Computed properties of InGa3Te4 (R3m)

This crystal was built from InGa3S4 (R3m; itself made from GaS by substitution) by replacing S by Te.

HSE06+D3: hybrid DFT (VASP), gave the structure
r2SCAN+D3(BJ): meta-GGA DFT (VASP), relaxed for itself
rev-vdW-DF2: plane-wave DFT (VASP), relaxed for itself

Computing times, on virtual CPUs of a shared AMD EPYC server
Method | k-points | One run
HSE06+D3 (VASP) | 3×3×3 | 8.2 min on 16 CPUs
rev-vdW-DF2 (VASP) | 11×11×11 | 2.5 min on 12 CPUs
r2SCAN+D3(BJ) (VASP) | 11×11×11 | 4.5 min on 16 CPUs
r2SCAN (VASP) | 11×11×11 | 36 min on 8 CPUs
One run is the wall time to compute the 8-atom cell from scratch, at fixed geometry with those k-points, plus any analysis of its bands, orbitals and charges, which differs between methods. Semilocal runs correct the energies, forces and stresses of HSE06+D3 (VASP) for a coarse k-mesh, and a single run's time leaves them out.

Spin-orbit coupling is left out of the properties listed below, though the crystal holds Te. HSE06+D3 (VASP): In tests on layered crystals, this functional mostly had a layer's own lattice within 1%, but put the layers 2 to 3% too far apart. The HSE06+D3 k-mesh is coarse, which can put its gap about 0.1 eV off. The density of states is a broadened average over interpolated bands, and can be 20% or more from the value at the Fermi level itself.

Band gap (eV): HSE06+D3 gives 0.88, r2SCAN+D3(BJ) gives 0.45, rev-vdW-DF2 gives 0.00
Formation energy (eV/atom): r2SCAN+D3(BJ) gives −0.407, rev-vdW-DF2 gives −0.300
Volume per atom (Å³): HSE06+D3 gives 32.28, r2SCAN+D3(BJ) gives 31.74, rev-vdW-DF2 gives 32.06
Density of states at E_F (states/eV per atom): rev-vdW-DF2 gives 0.03

In HSE06+D3 the valence edge is mainly Te p.

The crystal is trigonal, R3m (No. 160, hexagonal axes), with a = 4.146 Å, c = 52.044 Å. Its sites are Te 3a (0, 0, 0.1203), 3a (0, 0, 0.3849), 3a (0, 0, 0.6165), 3a (0, 0, 0.8805); Ga 3a (0, 0, 0.4770), 3a (0, 0, 0.9734), 3a (0, 0, 0.5238); In 3a (0, 0, 0.0236).